Relaxed structures: La8Ge5Te

One point defect at a time was put into La8Ge5Te: Ge vacancy (site 2 of 2); La vacancy (9-fold site). The perfect cell has 28 atoms. Its lattice was held, and the atoms relaxed.

La8Ge5Te (I-4), relaxed in r2SCAN (VASP):
{"group": "I-4", "cell": {"a": 9.452, "c": 9.373}, "sites": [["Ge", "2a", 0, 0, 0], ["Ge", "8g", 0.1285, 0.751, 0.624], ["La", "8g", 0.0663, 0.6879, 0.9364], ["La", "8g", 0.0717, 0.829, 0.3118], ["Te", "2c", 0, 0.5, 0.25]]}

La8Ge5Te (I-4), relaxed in PBEsol (VASP):
{"group": "I-4", "cell": {"a": 9.278, "c": 9.23}, "sites": [["Ge", "2a", 0, 0, 0], ["Ge", "8g", 0.1284, 0.7505, 0.6233], ["La", "8g", 0.0697, 0.6845, 0.939], ["La", "8g", 0.0733, 0.83, 0.3085], ["Te", "2c", 0, 0.5, 0.25]]}

A neutral Ge vacancy (site 2 of 2) in La8Ge5Te (I-4), 28-atom cell, relaxed in r2SCAN (VASP):
27
Lattice="0 0 -9.3735 0 9.4519 0 9.4519 0 0" pbc="T T T"
La 0.585 2.849 -8.861
La 8.744 6.45 -8.785
Ge 7.079 3.47 -8.203
La 5.501 6.267 -7.585
La 4.078 3.034 -7.546
Te 4.685 9.381 -7.039
La 7.799 0.638 -6.452
La 1.544 8.891 -6.428
Ge 1.211 2.435 -5.903
Ge 8.273 7.067 -5.86
La 7.687 4.071 -5.282
La 1.768 5.421 -5.273
Ge 4.687 4.755 -4.697
La 4.089 1.811 -4.064
La 5.339 7.691 -4.082
Ge 7.084 1.22 -3.512
Ge 2.358 8.255 -3.537
La 0.673 1.644 -2.983
La 8.809 7.849 -2.919
Te 0.03 4.745 -2.329
La 3.145 5.469 -1.762
La 6.338 4.038 -1.741
Ge 3.475 2.439 -1.131
Ge 5.92 7.064 -1.138
La 6.542 0.594 -0.564
La 3.017 8.925 -0.646
Ge 0.045 9.371 0

A neutral Ge vacancy (site 2 of 2) in La8Ge5Te (I-4), 28-atom cell, relaxed in PBEsol (VASP):
27
Lattice="0 0 -9.2299 0 9.2778 0 9.2778 0 0" pbc="T T T"
La 0.603 2.826 -8.755
La 8.582 6.291 -8.67
Ge 6.951 3.415 -8.089
La 3.99 2.987 -7.399
La 5.418 6.154 -7.436
Te 4.597 9.212 -6.925
La 7.664 0.66 -6.389
La 1.51 8.707 -6.35
Ge 1.182 2.391 -5.81
Ge 8.106 6.947 -5.768
La 7.566 3.973 -5.179
La 1.708 5.36 -5.189
Ge 4.601 4.66 -4.606
La 3.984 1.734 -4.029
La 5.271 7.577 -4.041
Ge 6.955 1.193 -3.468
Ge 2.313 8.1 -3.482
La 0.68 1.599 -2.891
La 8.615 7.705 -2.841
Te 0.027 4.651 -2.322
La 6.221 3.95 -1.751
La 3.083 5.384 -1.768
Ge 3.425 2.388 -1.103
Ge 5.826 6.937 -1.111
La 2.99 8.718 -0.603
La 6.378 0.622 -0.535
Ge 0.042 9.197 0

A neutral La vacancy (9-fold site) in La8Ge5Te (I-4), 28-atom cell, relaxed in r2SCAN (VASP):
27
Lattice="0 0 -9.3735 0 9.4519 0 9.4519 0 0" pbc="T T T"
La 0.717 3.003 -8.823
La 8.798 6.507 -8.742
Ge 7.075 3.551 -8.272
Ge 2.353 5.916 -8.007
La 4.038 3.086 -7.601
La 5.391 6.377 -7.589
Te 4.745 0.004 -7.037
La 1.636 8.745 -6.55
La 7.849 0.693 -6.479
Ge 1.22 2.375 -5.858
Ge 8.179 7.142 -5.841
La 7.77 4.133 -5.304
La 1.939 5.3 -4.972
Ge 4.866 4.676 -4.814
La 4.144 1.729 -4.064
La 5.303 7.648 -4.062
Ge 2.316 8.364 -3.654
Ge 7.12 1.203 -3.571
La 0.707 1.608 -2.924
La 8.755 7.847 -2.934
Te 9.303 4.716 -2.307
La 5.936 4.26 -1.745
Ge 3.522 2.133 -1.119
Ge 6.05 7.228 -1.126
La 2.941 8.453 -0.712
La 6.503 0.754 -0.633
Ge 0.032 0.003 -0.009

A neutral La vacancy (9-fold site) in La8Ge5Te (I-4), 28-atom cell, relaxed in PBEsol (VASP):
27
Lattice="0 0 -9.2299 0 9.2778 0 9.2778 0 0" pbc="T T T"
La 0.745 2.986 -8.713
La 8.595 6.363 -8.629
Ge 6.961 3.484 -8.146
Ge 2.3 5.786 -7.902
La 3.959 3.034 -7.438
La 5.314 6.246 -7.442
Te 4.655 9.274 -6.956
La 1.593 8.582 -6.481
La 7.712 0.702 -6.412
Ge 1.209 2.33 -5.762
Ge 8.045 7.004 -5.745
La 7.666 4.029 -5.198
La 1.874 5.235 -4.862
Ge 4.778 4.592 -4.741
La 4.038 1.663 -4.031
La 5.24 7.548 -4.031
Ge 2.275 8.201 -3.609
Ge 6.982 1.206 -3.524
La 0.7 1.57 -2.855
La 8.57 7.723 -2.865
Te 9.121 4.631 -2.263
La 5.819 4.167 -1.733
Ge 3.445 2.076 -1.089
Ge 5.932 7.102 -1.105
La 2.906 8.259 -0.683
La 6.362 0.771 -0.6
Ge 0.03 0.004 -0.023
